Relaxed structures: KLiTe

One point defect at a time was put into strained KLiTe: Te vacancy; O interstitial. The perfect cell has 24 atoms. Its lattice was held, and the atoms relaxed.

KLiTe (P4/nmm), under -1% of biaxial strain in the (001) plane, relaxed in PBE (VASP):
{"group": "P4/nmm", "origin": 2, "cell": {"a": 4.795, "c": 7.856}, "sites": [["K", "2c", 0.25, 0.25, 0.6628], ["Li", "2a", 0.25, 0.75, 0], ["Te", "2c", 0.25, 0.25, 0.1988]]}

A neutral Te vacancy in KLiTe (P4/nmm), under -1% of biaxial strain in the (001) plane, 24-atom cell, relaxed in PBE (VASP):
{"group": "I4mm", "cell": {"a": 9.59, "c": 15.712}, "sites": [["K", "2a", 0, 0, 0.3327], ["K", "2a", 0, 0, 0.8294], ["K", "4b", 0, 0.5, 0.3312], ["K", "8c", 0.2477, 0.2477, 0.168], ["Li", "8d", 0, 0.2478, 0.999], ["Li", "8d", 0, 0.2503, 0.5007], ["Te", "2a", 0, 0, 0.5995], ["Te", "4b", 0, 0.5, 0.0993], ["Te", "8c", 0.2491, 0.2491, 0.9017]]}

A neutral O interstitial in KLiTe (P4/nmm), under -1% of biaxial strain in the (001) plane, 24-atom cell, relaxed in PBE (VASP):
25
Lattice="0 -9.59 0 9.59 0 0 -4.795 -4.795 7.856" pbc="T T T"
Li 0.013 -9.517 0.045
Li 2.47 -2.384 0.045
Li 0.132 -4.727 0.068
Li 7.261 -2.266 0.068
O 6.269 -5.719 0.697
Te 2.469 -9.519 1.573
Te 7.23 -9.526 1.605
Te 2.462 -4.758 1.605
Te 7.43 -4.557 1.842
K 4.908 -7.079 2.608
K 0.17 -2.228 2.646
K 0.093 -7.176 2.709
K 4.812 -2.304 2.709
K -2.398 -9.566 5.205
K 2.422 -4.796 5.205
K 2.395 -9.592 5.337
K -2.438 -4.836 5.361
Te -0.105 -12.092 6.089
Te 4.768 -11.919 6.389
Te 0.068 -7.22 6.389
Te 4.822 -7.165 6.356
Li 0.033 -14.357 7.846
Li -2.37 -11.954 7.846
Li 2.243 -12.002 7.798
Li -0.015 -9.745 7.798
